Relaxed structures: WNi2Si3

Biaxial strain was applied to WNi2Si3 in the (100) plane. Positive strain is tensile. Indices refer to the conventional cell of the ordered crystal (Pmc21). The atoms and the rest of the lattice relaxed, so that the only stress is the imposed one.

WNi2Si3 (Pmc21), -1.5% biaxial strain in the (100) plane, relaxed in r2SCAN (VASP):
{"group": "Pmc2_1", "cell": {"a": 3.476, "b": 8.512, "c": 5.105}, "sites": [["Ni", "2a", 0, 0.228, 0.5034], ["Ni", "2b", 0.5, 0.4604, 0.4735], ["Si", "2a", 0, 0.3941, 0.1566], ["Si", "2b", 0.5, 0.0916, 0.3514], ["Si", "2b", 0.5, 0.2855, 0.8061], ["W", "2a", 0, 0.1029, 0.9992]]}

WNi2Si3 (Pmc21), -1.5% biaxial strain in the (100) plane, relaxed in PBEsol (VASP):
{"group": "Pmc2_1", "cell": {"a": 3.49, "b": 8.44, "c": 5.087}, "sites": [["Ni", "2a", 0, 0.2287, 0.5053], ["Ni", "2b", 0.5, 0.4585, 0.471], ["Si", "2a", 0, 0.3963, 0.1564], ["Si", "2b", 0.5, 0.0937, 0.351], ["Si", "2b", 0.5, 0.2848, 0.8072], ["W", "2a", 0, 0.1019, 0.9992]]}

WNi2Si3 (Pmc21), -0.75% biaxial strain in the (100) plane, relaxed in r2SCAN (VASP):
{"group": "Pmc2_1", "cell": {"a": 3.454, "b": 8.577, "c": 5.144}, "sites": [["Ni", "2a", 0, 0.2274, 0.5029], ["Ni", "2b", 0.5, 0.4609, 0.4751], ["Si", "2a", 0, 0.3926, 0.158], ["Si", "2b", 0.5, 0.0899, 0.3498], ["Si", "2b", 0.5, 0.2861, 0.8056], ["W", "2a", 0, 0.1035, 0.9988]]}

WNi2Si3 (Pmc21), -0.75% biaxial strain in the (100) plane, relaxed in PBEsol (VASP):
{"group": "Pmc2_1", "cell": {"a": 3.467, "b": 8.504, "c": 5.125}, "sites": [["Ni", "2a", 0, 0.2279, 0.5048], ["Ni", "2b", 0.5, 0.4591, 0.4725], ["Si", "2a", 0, 0.3947, 0.1579], ["Si", "2b", 0.5, 0.0919, 0.3497], ["Si", "2b", 0.5, 0.2855, 0.8066], ["W", "2a", 0, 0.1025, 0.9988]]}

WNi2Si3 (Pmc21), +0.75% biaxial strain in the (100) plane, relaxed in r2SCAN (VASP):
{"group": "Pmc2_1", "cell": {"a": 3.409, "b": 8.707, "c": 5.222}, "sites": [["Ni", "2a", 0, 0.2264, 0.5019], ["Ni", "2b", 0.5, 0.4619, 0.4781], ["Si", "2a", 0, 0.3896, 0.1603], ["Si", "2b", 0.5, 0.0869, 0.3468], ["Si", "2b", 0.5, 0.2874, 0.8052], ["W", "2a", 0, 0.1044, 0.998]]}

WNi2Si3 (Pmc21), +0.75% biaxial strain in the (100) plane, relaxed in PBEsol (VASP):
{"group": "Pmc2_1", "cell": {"a": 3.42, "b": 8.633, "c": 5.203}, "sites": [["Ni", "2a", 0, 0.2268, 0.5037], ["Ni", "2b", 0.5, 0.4602, 0.4754], ["Si", "2a", 0, 0.3917, 0.1605], ["Si", "2b", 0.5, 0.0886, 0.3468], ["Si", "2b", 0.5, 0.2868, 0.8057], ["W", "2a", 0, 0.1036, 0.998]]}

WNi2Si3 (Pmc21), +1.5% biaxial strain in the (100) plane, relaxed in r2SCAN (VASP):
{"group": "Pmc2_1", "cell": {"a": 3.385, "b": 8.772, "c": 5.26}, "sites": [["Ni", "2a", 0, 0.2262, 0.5013], ["Ni", "2b", 0.5, 0.4625, 0.4795], ["Si", "2a", 0, 0.3882, 0.1612], ["Si", "2b", 0.5, 0.0855, 0.3454], ["Si", "2b", 0.5, 0.288, 0.8051], ["W", "2a", 0, 0.1048, 0.9977]]}

WNi2Si3 (Pmc21), +1.5% biaxial strain in the (100) plane, relaxed in PBEsol (VASP):
{"group": "Pmc2_1", "cell": {"a": 3.396, "b": 8.697, "c": 5.241}, "sites": [["Ni", "2a", 0, 0.2264, 0.5032], ["Ni", "2b", 0.5, 0.4607, 0.4768], ["Si", "2a", 0, 0.3902, 0.1616], ["Si", "2b", 0.5, 0.0872, 0.3455], ["Si", "2b", 0.5, 0.2875, 0.8054], ["W", "2a", 0, 0.1041, 0.9977]]}

WNi2Si3 (Pmc21), +1.5% biaxial strain in the (100) plane, other dimensions held, relaxed in r2SCAN (VASP):
{"group": "Pmc2_1", "cell": {"a": 3.431, "b": 8.772, "c": 5.26}, "sites": [["Ni", "2a", 0, 0.2253, 0.5012], ["Ni", "2b", 0.5, 0.4627, 0.4797], ["Si", "2a", 0, 0.3888, 0.1614], ["Si", "2b", 0.5, 0.0858, 0.3456], ["Si", "2b", 0.5, 0.287, 0.8044], ["W", "2a", 0, 0.1046, 0.9979]]}

WNi2Si3 (Pmc21), +1.5% biaxial strain in the (100) plane, other dimensions held, relaxed in PBEsol (VASP):
{"group": "Pmc2_1", "cell": {"a": 3.444, "b": 8.697, "c": 5.241}, "sites": [["Ni", "2a", 0, 0.2257, 0.503], ["Ni", "2b", 0.5, 0.4608, 0.4769], ["Si", "2a", 0, 0.391, 0.1617], ["Si", "2b", 0.5, 0.0875, 0.3457], ["Si", "2b", 0.5, 0.2864, 0.8048], ["W", "2a", 0, 0.1037, 0.998]]}
